Orthorhombic KCo3Sn3 from first principles

The starting structure is that of KAu3Sn3 (Pmmn), with Au replaced by Co.

VASP relaxed the atoms and the lattice in PBE, with PBE PAW potentials (K_sv, Co, Sn_d), a 520 eV cutoff, Gaussian smearing of 0.1 eV and 6×4×3 k-points along the computed cell's own vectors. The spins are collinear and spin–orbit coupling is left out, so no moment has an orbital part. An atom's moment is the part within a sphere round it, so the atoms' moments needn't add up to the cell's. In a test, such moments on V to Ni lay typically 0.2 to 0.4 μB from measured ordered moments. In a test, a search of spin orders like the one below ended with antiparallel spins for three in four known antiferromagnets, and with parallel ones for seven in eight ferromagnets.

Computing times, on virtual CPUs of a shared Intel Xeon server
Method | k-points | Work | Runs | Total CPU time
PBE (VASP) | 6×4×3 | 1 cell of 14 atoms, relaxed | 7 | 10 h
A total includes any relaxation, mostly from another method's geometry, and further runs for band edges, spin states, other properties or references, whose cells and meshes can differ.

The PBE formation energy is against the pure elements, each relaxed by the same method, and has no fitted corrections. In a test on known compounds, such values lay typically 0.05 eV per atom from measured enthalpies, and over 0.18 in one case of ten.

The crystal is orthorhombic, Pmmn (No. 59, origin choice 1), with a = 4.205 Å, b = 7.645 Å, c = 8.558 Å. These and the sites are of the conventional cell, and the computed one has 14 atoms.

Element | Site | Position | Spin moment in PBE (μB)
K | 2b | 0, 1/2, 0.2586 | −0.01
Co | 4e | 0, 0.2950, 0.5572 | 1.37
Co | 2a | 0, 0, 0.0617 | −0.24
Sn | 4e | 0, 0.2988, 0.8756 | −0.01
Sn | 2a | 0, 0, 0.3839 | −0.05

Property | Method and value
Net spin moment of the 14-atom cell | PBE gives 4.63 μB
Formation energy | PBE gives 0.157 eV/atom
Volume | PBE gives 19.65 Å³ per atom

In PBE the state given has antiparallel spins that don't cancel, and no gap or one of under 0.1 eV. Its spins started with sizes of 2.5 μB on Co. The crystal was first relaxed from a start with parallel spins, and two other patterns of signs were then tried at that geometry. The first state is the one given. The nearest other had antiparallel spins that cancel, and lay 4 meV per atom of Co above it. So small a difference leaves the true order open. The relaxation kept the symmetry of the atoms and their starting spins. Any distortions of under 0.02 Å were then averaged out.

As the formation energy is positive, the crystal is unstable against its elements in this method.